Monoclinic Si6C5 from first principles

Si6C5 was built from Sn6C5 (C2/m; itself made from Nb6C5 by substitution) by replacing Sn by Si.

Method
PBEsol: plane-wave DFT (GPAW), gave the structure
MACE-MPA-0: machine-learned potential, relaxed for itself

Computing times, on virtual CPUs of a shared server
Method | k-points | One run
PBEsol (GPAW) | 7×7×6 | 4.2 min on 2 CPUs
MACE-MPA-0 | n/a | under 1 s on 1 CPU
One run is the wall time to compute the 11-atom cell from scratch, at fixed geometry with those k-points, plus any analysis of its bands, orbitals and charges, which differs between methods.

The density of states is a broadened average over interpolated bands, and can be 20% or more from the value at the Fermi level itself. The formation energy's elemental references include diamond-cubic C.

Structure
Monoclinic, C2/m (No. 12), with a = 5.056 Å, b = 8.542 Å, c = 5.092 Å, β = 110.7°
C 2d (0, 1/2, 1/2), 4g (0, 0.334, 0), 4h (0, 0.165, 1/2)
Si 4i (0.256, 0, 0.741), 8j (0.252, 0.168, 0.254)

Properties
Property | PBEsol | MACE-MPA-0
Formation energy (eV/atom) | 0.558 | 0.609
Volume per atom (Å³) | 9.35 | 9.69
Bulk modulus (GPa) | n/a | 141
Density of states within 0.4 eV of E_F (states/eV per atom) | 0.24 | n/a

It has no band gap in PBEsol, and the states at the Fermi level are mainly Si s and Si p.

Stability
At 0 K, MACE-MPA-0 finds no imaginary vibration at the zone centre. In PBEsol it is unstable against its elements.